Relaxed structures: Ba2BiSbO6

In Ba2BiSbO6, a fraction x of the Ba atoms was replaced by Sr. Every composition used one cell of 10 atoms with 2 of these sites, and the atoms and the lattice relaxed.

Ba2BiSbO6 (C2/m), relaxed in r2SCAN+D4 (our DFT code):
{"group": "C2/m", "cell": {"a": 10.44, "b": 6.026, "c": 6.082, "beta": 125.33}, "sites": [["Ba", "4i", 0.2489, 0, 0.7459], ["Bi", "2a", 0, 0, 0], ["O", "4i", 0.2309, 0.5, 0.787], ["O", "8j", 0.03, 0.2665, 0.3004], ["Sb", "2d", 0, 0.5, 0.5]]}

BaSrBiSbO6 (Cm), relaxed in PBEsol (our DFT code):
{"group": "Cm", "cell": {"a": 10.26, "b": 5.964, "c": 6.027, "beta": 124.89}, "sites": [["Ba", "2a", 0.2525, 0.5, 0.2589], ["Bi", "2a", 0.0002, 0, 0.9986], ["O", "2a", 0.2313, 0.5, 0.8073], ["O", "2a", 0.2725, 0, 0.1729], ["O", "4b", 0.0491, 0.2552, 0.3303], ["O", "4b", 0.4491, 0.2278, 0.6865], ["Sb", "2a", 0.4997, 0, 0.4994], ["Sr", "2a", 0.2473, 0, 0.7293]]}

BaSrBiSbO6 (Cm), relaxed in r2SCAN (our DFT code):
{"group": "Cm", "cell": {"a": 10.304, "b": 5.982, "c": 6.043, "beta": 124.98}, "sites": [["Ba", "2a", 0.2519, 0.5, 0.2564], ["Bi", "2a", 0.4997, 0.5, 0.9981], ["O", "2a", 0.2308, 0.5, 0.8007], ["O", "2a", 0.2731, 0, 0.1796], ["O", "4b", 0.0454, 0.2567, 0.3272], ["O", "4b", 0.4535, 0.2267, 0.6902], ["Sb", "2a", 0.4997, 0, 0.4995], ["Sr", "2a", 0.247, 0, 0.7309]]}

BaSrBiSbO6 (Cm), relaxed in r2SCAN+D4 (our DFT code):
{"group": "Cm", "cell": {"a": 10.279, "b": 5.967, "c": 6.032, "beta": 125.0}, "sites": [["Ba", "2a", 0.2519, 0.5, 0.2564], ["Bi", "2a", 0.4999, 0.5, 0.9982], ["O", "2a", 0.2309, 0.5, 0.8015], ["O", "2a", 0.273, 0, 0.1786], ["O", "4b", 0.0458, 0.2565, 0.3276], ["O", "4b", 0.453, 0.2268, 0.6897], ["Sb", "2a", 0.4997, 0, 0.4995], ["Sr", "2a", 0.2471, 0, 0.7311]]}

BaSrBiSbO6 (Cm), relaxed in LDA (SIESTA):
{"group": "Cm", "cell": {"a": 10.204, "b": 5.915, "c": 6.036, "beta": 124.6}, "sites": [["Ba", "2a", 0.2536, 0.5, 0.2606], ["Bi", "2a", 0.0011, 0, 0.9989], ["O", "2a", 0.2321, 0.5, 0.8125], ["O", "2a", 0.2724, 0, 0.1652], ["O", "4b", 0.054, 0.2509, 0.3361], ["O", "4b", 0.4431, 0.229, 0.6819], ["Sb", "2a", 0.4999, 0, 0.4995], ["Sr", "2a", 0.2466, 0, 0.7273]]}

Sr2BiSbO6 (C2/m), unstable to distortion according to a learned potential, relaxed in HSE06 (our DFT code):
{"group": "C2/m", "cell": {"a": 10.137, "b": 5.912, "c": 5.954, "beta": 124.5}, "sites": [["Bi", "2a", 0, 0, 0], ["O", "4i", 0.2267, 0.5, 0.8268], ["O", "8j", 0.0573, 0.2645, 0.3304], ["Sb", "2d", 0, 0.5, 0.5], ["Sr", "4i", 0.2462, 0, 0.729]]}

Sr2BiSbO6 (C2/m), unstable to distortion according to a learned potential, relaxed in r2SCAN (our DFT code):
{"group": "C2/m", "cell": {"a": 10.15, "b": 5.911, "c": 5.977, "beta": 124.51}, "sites": [["Bi", "2a", 0, 0, 0], ["O", "4i", 0.2269, 0.5, 0.827], ["O", "8j", 0.0576, 0.264, 0.3309], ["Sb", "2d", 0, 0.5, 0.5], ["Sr", "4i", 0.2461, 0, 0.7298]]}

Sr2BiSbO6 (C2/m), unstable to distortion according to a learned potential, relaxed in r2SCAN+D4 (our DFT code):
{"group": "C2/m", "cell": {"a": 10.126, "b": 5.896, "c": 5.966, "beta": 124.52}, "sites": [["Bi", "2a", 0, 0, 0], ["O", "4i", 0.2269, 0.5, 0.8277], ["O", "8j", 0.0579, 0.2639, 0.3312], ["Sb", "2d", 0, 0.5, 0.5], ["Sr", "4i", 0.2461, 0, 0.73]]}
